Relaxed structures: NpSi3

One point defect at a time was put into NpSi3: Si vacancy (site 1 of 2); Si vacancy (site 2 of 2); Np vacancy. The perfect cell has 32 atoms. In each cell the atoms and the lattice relaxed.

A neutral Si vacancy (site 1 of 2) in NpSi3 (P4/mmm), 32-atom cell, spin-polarized, relaxed in PBEsol:
{"group": "Imm2", "cell": {"a": 7.872, "b": 8.048, "c": 15.672}, "sites": [["Np", "4c", 0.2478, 0, 0.0003], ["Np", "4c", 0.248, 0, 0.2497], ["Np", "4c", 0.2494, 0, 0.4999], ["Np", "4c", 0.2494, 0, 0.7502], ["Si", "2a", 0, 0, 0.3754], ["Si", "2a", 0, 0, 0.625], ["Si", "2a", 0, 0, 0.8745], ["Si", "2b", 0, 0.5, 0.125], ["Si", "2b", 0, 0.5, 0.3762], ["Si", "2b", 0, 0.5, 0.625], ["Si", "2b", 0, 0.5, 0.8738], ["Si", "4d", 0, 0.2504, 0.7485], ["Si", "4d", 0, 0.2505, 0.5015], ["Si", "4d", 0, 0.2514, 0.2488], ["Si", "4d", 0, 0.2515, 0.0012], ["Si", "8e", 0.2439, 0.2491, 0.125], ["Si", "8e", 0.2499, 0.25, 0.875]]}

A neutral Si vacancy (site 2 of 2) in NpSi3 (P4/mmm), 32-atom cell, spin-polarized, relaxed in PBEsol:
{"group": "I4/mmm", "cell": {"a": 7.913, "c": 15.849}, "sites": [["Np", "8f", 0.25, 0.25, 0.25], ["Np", "8h", 0.2499, 0.2499, 0.5], ["Si", "2a", 0, 0, 0], ["Si", "4c", 0, 0.5, 0], ["Si", "4d", 0, 0.5, 0.25], ["Si", "4e", 0, 0, 0.2479], ["Si", "16n", 0, 0.244, 0.3752], ["Si", "16n", 0, 0.2531, 0.1254]]}
